Relaxed structures: Ga4Se3S

In Ga4Se3S, one Ga atom in 16 (site 3 of 4) was replaced by Si, Sn or Pb. All runs used one cell of 32 atoms, in which the atoms and the lattice relaxed.

Si substituting for Ga (site 3 of 4) in Ga4Se3S (P3m1), 1 in 16, relaxed in PBE+D3(BJ) (GPAW):
{"group": "P3m1", "cell": {"a": 7.482, "c": 15.724}, "sites": [["Ga", "1a", 0, 0, 0.6747], ["Ga", "1b", "1/3", "2/3", 0.1759], ["Ga", "1b", "1/3", "2/3", 0.3324], ["Ga", "3d", 0.0075, 0.5037, 0.6692], ["Ga", "3d", 0.0132, 0.5066, 0.8247], ["Ga", "3d", 0.3328, 0.1664, 0.1762], ["Ga", "3d", 0.3329, 0.1664, 0.3325], ["S", "1a", 0, 0, 0.3986], ["S", "3d", 0.5001, 0.0001, 0.3983], ["Se", "1a", 0, 0, 0.0992], ["Se", "1b", "1/3", "2/3", 0.5883], ["Se", "1b", "1/3", "2/3", 0.9093], ["Se", "3d", 0.3263, 0.1632, 0.8993], ["Se", "3d", 0.3305, 0.1653, 0.5971], ["Se", "3d", 0.5003, 0.0006, 0.0993], ["Si", "1a", 0, 0, 0.8316]]}

Sn substituting for Ga (site 3 of 4) in Ga4Se3S (P3m1), 1 in 16, spin-polarized, relaxed in PBE+D3(BJ) (GPAW):
{"group": "P3m1", "cell": {"a": 7.516, "c": 15.783}, "sites": [["Ga", "1a", 0, 0, 0.6519], ["Ga", "1b", "1/3", "2/3", 0.1774], ["Ga", "1b", "1/3", "2/3", 0.3329], ["Ga", "3d", 0.003, 0.5015, 0.6706], ["Ga", "3d", 0.0033, 0.5017, 0.8266], ["Ga", "3d", 0.3326, 0.1663, 0.1774], ["Ga", "3d", 0.3327, 0.1663, 0.3334], ["S", "1a", 0, 0, 0.3991], ["S", "3d", 0.0007, 0.5003, 0.3982], ["Se", "1a", 0, 0, 0.101], ["Se", "1b", "1/3", "2/3", 0.5936], ["Se", "1b", "1/3", "2/3", 0.9046], ["Se", "3d", 0.0002, 0.5001, 0.1016], ["Se", "3d", 0.3443, 0.1721, 0.5908], ["Se", "3d", 0.3458, 0.1729, 0.9073], ["Sn", "1a", 0, 0, 0.8215]]}

Pb substituting for Ga (site 3 of 4) in Ga4Se3S (P3m1), 1 in 16, spin-polarized, relaxed in PBE+D3(BJ) (GPAW):
{"group": "P3m1", "cell": {"a": 7.548, "c": 15.908}, "sites": [["Ga", "1a", 0, 0, 0.6445], ["Ga", "1b", "1/3", "2/3", 0.1784], ["Ga", "1b", "1/3", "2/3", 0.3326], ["Ga", "3d", 0.3335, 0.1667, 0.1781], ["Ga", "3d", 0.3337, 0.1668, 0.3328], ["Ga", "3d", 0.5024, 0.0049, 0.6715], ["Ga", "3d", 0.5038, 0.0076, 0.8275], ["Pb", "1a", 0, 0, 0.8207], ["S", "1a", 0, 0, 0.3967], ["S", "3d", 0.0005, 0.5002, 0.3967], ["Se", "1a", 0, 0, 0.1035], ["Se", "1b", "1/3", "2/3", 0.6006], ["Se", "1b", "1/3", "2/3", 0.8971], ["Se", "3d", 0.0007, 0.5003, 0.1036], ["Se", "3d", 0.3514, 0.1757, 0.5879], ["Se", "3d", 0.3567, 0.1783, 0.9107]]}
